Relaxed structures: KMgTlSiTe4

In KMgTlSiTe4, one Mg atom in 4 was replaced by Ga or Ag. All runs used one cell of 32 atoms, in which the atoms and the lattice relaxed.

KMgTlSiTe4 (I222), relaxed in r2SCAN (our DFT code):
{"group": "I222", "cell": {"a": 7.085, "b": 8.554, "c": 8.638}, "sites": [["K", "2a", 0, 0, 0], ["Mg", "2d", 0, 0.5, 0], ["Si", "2c", 0, 0, 0.5], ["Te", "8k", 0.2202, 0.1658, 0.6647], ["Tl", "2b", 0, 0.5, 0.5]]}

KMgTlSiTe4 (I222), relaxed in r2SCAN+D3(BJ) (our DFT code):
{"group": "I222", "cell": {"a": 7.028, "b": 8.444, "c": 8.513}, "sites": [["K", "2a", 0, 0, 0], ["Mg", "2d", 0, 0.5, 0], ["Si", "2c", 0, 0, 0.5], ["Te", "8k", 0.2211, 0.1678, 0.6671], ["Tl", "2b", 0, 0.5, 0.5]]}

KMgTlSiTe4 (I222), relaxed in HSE06 (VASP):
{"group": "I222", "cell": {"a": 7.074, "b": 8.523, "c": 8.59}, "sites": [["K", "2a", 0, 0, 0], ["Mg", "2d", 0, 0.5, 0], ["Si", "2c", 0, 0, 0.5], ["Te", "8k", 0.2196, 0.1658, 0.6649], ["Tl", "2b", 0, 0.5, 0.5]]}

KMgTlSiTe4 (I222), relaxed in B1WC (VASP):
{"group": "I222", "cell": {"a": 6.974, "b": 8.296, "c": 8.358}, "sites": [["K", "2a", 0, 0, 0], ["Mg", "2d", 0, 0.5, 0], ["Si", "2c", 0, 0, 0.5], ["Te", "8k", 0.2209, 0.171, 0.6706], ["Tl", "2b", 0, 0.5, 0.5]]}

Ga substituting for Mg in KMgTlSiTe4 (I222), 1 in 4, relaxed in r2SCAN (our DFT code):
{"group": "F222", "cell": {"a": 14.118, "b": 17.083, "c": 17.266}, "sites": [["Ga", "4c", 0.25, 0.25, 0.25], ["K", "8f", 0, 0.2494, 0.5], ["K", "8i", 0.25, 0.0005, 0.75], ["Mg", "4a", 0, 0, 0], ["Mg", "4b", 0, 0, 0.5], ["Mg", "4d", 0.25, 0.25, 0.75], ["Si", "8e", 0.2492, 0, 0], ["Si", "8j", 0.0008, 0.25, 0.25], ["Te", "16k", 0.1093, 0.1672, 0.6677], ["Te", "16k", 0.1129, 0.1667, 0.1678], ["Te", "16k", 0.1383, 0.0836, 0.917], ["Te", "16k", 0.14, 0.083, 0.4173], ["Tl", "8g", 0, 0, 0.2492], ["Tl", "8h", 0.25, 0.25, 0.0001]]}

Ga substituting for Mg in KMgTlSiTe4 (I222), 1 in 4, relaxed in PBEsol (our DFT code):
{"group": "F222", "cell": {"a": 13.931, "b": 16.632, "c": 16.818}, "sites": [["Ga", "4c", 0.25, 0.25, 0.25], ["K", "8f", 0, 0.2496, 0.5], ["K", "8i", 0.25, 0.001, 0.75], ["Mg", "4a", 0, 0, 0], ["Mg", "4b", 0, 0, 0.5], ["Mg", "4d", 0.25, 0.25, 0.75], ["Si", "8e", 0.2486, 0, 0], ["Si", "8j", 0.0011, 0.25, 0.25], ["Te", "16k", 0.1094, 0.1644, 0.6649], ["Te", "16k", 0.1146, 0.1642, 0.1653], ["Te", "16k", 0.1372, 0.0866, 0.9137], ["Te", "16k", 0.14, 0.086, 0.4146], ["Tl", "8g", 0, 0, 0.2491], ["Tl", "8h", 0.25, 0.25, 0.5017]]}

Ga substituting for Mg in KMgTlSiTe4 (I222), 1 in 4, relaxed in HSE06 (VASP):
{"group": "F222", "cell": {"a": 14.117, "b": 17.02, "c": 17.185}, "sites": [["Ga", "4c", 0.25, 0.25, 0.25], ["K", "8f", 0, 0.2491, 0.5], ["K", "8i", 0.25, 0, 0.75], ["Mg", "4a", 0, 0, 0], ["Mg", "4b", 0, 0, 0.5], ["Mg", "4d", 0.25, 0.25, 0.75], ["Si", "8e", 0.2495, 0, 0], ["Si", "8j", 0.0003, 0.25, 0.25], ["Te", "16k", 0.1092, 0.1671, 0.6676], ["Te", "16k", 0.1111, 0.1668, 0.1673], ["Te", "16k", 0.1389, 0.0834, 0.917], ["Te", "16k", 0.1404, 0.083, 0.4174], ["Tl", "8g", 0, 0, 0.2463], ["Tl", "8h", 0.25, 0.25, 0.5005]]}

Ag substituting for Mg in KMgTlSiTe4 (I222), 1 in 4, spin-polarized, relaxed in r2SCAN (our DFT code):
{"group": "F222", "cell": {"a": 14.267, "b": 16.937, "c": 17.288}, "sites": [["Ag", "4c", 0.25, 0.25, 0.25], ["K", "8f", 0, 0.248, 0.5], ["K", "8i", 0.25, 0.0049, 0.25], ["Mg", "4a", 0, 0, 0], ["Mg", "4b", 0, 0, 0.5], ["Mg", "4d", 0.25, 0.25, 0.75], ["Si", "8e", 0.2495, 0, 0.5], ["Si", "8j", 0.0056, 0.25, 0.75], ["Te", "16k", 0.1073, 0.1696, 0.1684], ["Te", "16k", 0.1126, 0.1652, 0.6678], ["Te", "16k", 0.1398, 0.083, 0.4174], ["Te", "16k", 0.14, 0.0832, 0.9178], ["Tl", "8g", 0, 0, 0.2479], ["Tl", "8h", 0.25, 0.25, 0.0072]]}

Ag substituting for Mg in KMgTlSiTe4 (I222), 1 in 4, spin-polarized, relaxed in PBEsol (our DFT code):
{"group": "F222", "cell": {"a": 14.06, "b": 16.431, "c": 16.878}, "sites": [["Ag", "4c", 0.25, 0.25, 0.25], ["K", "8f", 0, 0.2488, 0.5], ["K", "8i", 0.25, 0.0049, 0.25], ["Mg", "4a", 0, 0, 0], ["Mg", "4b", 0, 0, 0.5], ["Mg", "4d", 0.25, 0.25, 0.75], ["Si", "8e", 0.249, 0, 0.5], ["Si", "8j", 0.0042, 0.25, 0.75], ["Te", "16k", 0.1097, 0.1669, 0.1659], ["Te", "16k", 0.1123, 0.1623, 0.6651], ["Te", "16k", 0.1394, 0.0862, 0.4147], ["Te", "16k", 0.1396, 0.086, 0.9147], ["Tl", "8g", 0, 0, 0.2469], ["Tl", "8h", 0.25, 0.25, 0.0037]]}

Ag substituting for Mg in KMgTlSiTe4 (I222), 1 in 4, spin-polarized, relaxed in r2SCAN+D3(BJ) (our DFT code):
{"group": "F222", "cell": {"a": 14.143, "b": 16.709, "c": 17.032}, "sites": [["Ag", "4c", 0.25, 0.25, 0.25], ["K", "8f", 0, 0.2485, 0.5], ["K", "8i", 0.25, 0.0047, 0.25], ["Mg", "4a", 0, 0, 0], ["Mg", "4b", 0, 0, 0.5], ["Mg", "4d", 0.25, 0.25, 0.75], ["Si", "8e", 0.2493, 0, 0.5], ["Si", "8j", 0.0053, 0.25, 0.75], ["Te", "16k", 0.1076, 0.168, 0.1673], ["Te", "16k", 0.1131, 0.1643, 0.6662], ["Te", "16k", 0.1392, 0.0842, 0.4162], ["Te", "16k", 0.1395, 0.084, 0.9163], ["Tl", "8g", 0, 0, 0.2489], ["Tl", "8h", 0.25, 0.25, 0.0048]]}

Ag substituting for Mg in KMgTlSiTe4 (I222), 1 in 4, spin-polarized, relaxed in HSE06 (VASP):
{"group": "F222", "cell": {"a": 14.26, "b": 16.9, "c": 17.15}, "sites": [["Ag", "4c", 0.25, 0.25, 0.25], ["K", "8f", 0, 0.2491, 0.5], ["K", "8i", 0.25, 0.0038, 0.25], ["Mg", "4a", 0, 0, 0], ["Mg", "4b", 0, 0, 0.5], ["Mg", "4d", 0.25, 0.25, 0.75], ["Si", "8e", 0.2494, 0, 0.5], ["Si", "8j", 0.0066, 0.25, 0.75], ["Te", "16k", 0.106, 0.1677, 0.1704], ["Te", "16k", 0.1131, 0.1661, 0.6664], ["Te", "16k", 0.14, 0.083, 0.4173], ["Te", "16k", 0.1401, 0.0833, 0.9179], ["Tl", "8g", 0, 0, 0.2523], ["Tl", "8h", 0.25, 0.25, 0.0054]]}

Ag substituting for Mg in KMgTlSiTe4 (I222), 1 in 4, spin-polarized, relaxed in B1WC (VASP):
{"group": "F222", "cell": {"a": 14.025, "b": 16.419, "c": 16.694}, "sites": [["Ag", "4c", 0.25, 0.25, 0.25], ["K", "8f", 0, 0.2494, 0.5], ["K", "8i", 0.25, 0.0034, 0.25], ["Mg", "4a", 0, 0, 0], ["Mg", "4b", 0, 0, 0.5], ["Mg", "4d", 0.25, 0.25, 0.75], ["Si", "8e", 0.249, 0, 0.5], ["Si", "8j", 0.0051, 0.25, 0.75], ["Te", "16k", 0.1087, 0.1654, 0.1674], ["Te", "16k", 0.1129, 0.1633, 0.6639], ["Te", "16k", 0.1392, 0.0858, 0.4143], ["Te", "16k", 0.1395, 0.0858, 0.9149], ["Tl", "8g", 0, 0, 0.2511], ["Tl", "8h", 0.25, 0.25, 0.0046]]}
